Computed properties of CSiO4 (P321)

CSiO4 was derived from GeSiO4 (P321; itself made from SiO2 by substitution) by replacing Ge by C.

How was it computed?
VASP relaxed the cell in r2SCAN, with PBE PAW potentials (C, O, Si), a 520 eV cutoff, Gaussian smearing of 0.02 eV. That geometry also served for the hybrid PBE0 (VASP). A copy was also relaxed with PBEsol (GPAW).

Computing times, on virtual CPUs of a shared server
Method | k-points | One run
r2SCAN (VASP) | 7×7×3 | not given
r2SCAN (GPAW) | 7×7×3 | 5.2 min on 2 CPUs
PBEsol (GPAW) | 7×7×3 | 2.5 min on 2 CPUs
MS2 (GPAW) | 7×7×3 | 5.3 min on 2 CPUs
PBE0 (VASP) | 4×4×2 | not given
One run is the wall time to compute the 12-atom cell from scratch, at fixed geometry with those k-points, plus any analysis of its bands, orbitals and charges, which differs between methods.

A machine-learned potential finds that this structure, once disturbed, distorts and gains at least 298 meV per atom. The formation energy's elemental references include diamond-cubic C.

What does the calculation predict?
Method | Band gap (eV) | Formation energy (eV/atom) | Volume per atom (Å³) | Harmonic-mean electron mass (m_e)
r2SCAN | 6.46 | −1.781 | 11.29 | 0.650
PBE0 | 8.63 | n/a | n/a | n/a
PBEsol | 5.74 | −1.666 | 11.40 | 0.644

In r2SCAN the gap is indirect; the valence edge is mainly O p. Local-orbital LDA in the program SIESTA disagrees on the harmonic-mean electron mass, giving 1.959 m_e.

What is known of its stability?
At 0 K, local-orbital LDA in the program SIESTA finds it unstable, with imaginary vibration at the zone centre (down to 174i cm⁻¹).

Where are the atoms?
The crystal is trigonal (P321). Its primitive cell in extended XYZ format, in Å:
12
Lattice="4.4222 0 0 -2.2111 3.8297 0 0 0 7.9988" pbc="T T T"
O -0.745 1.29 0
O 0.848 1.468 3.999
O 2.727 0 3.999
O 1.467 2.54 0
O -1.363 2.361 3.999
O 2.211 1.277 5.781
O 0 2.553 2.218
O 1.489 0 0
Si 2.211 1.277 7.373
Si 0 2.553 0.626
C 2.211 1.277 4.44
C 0 2.553 3.559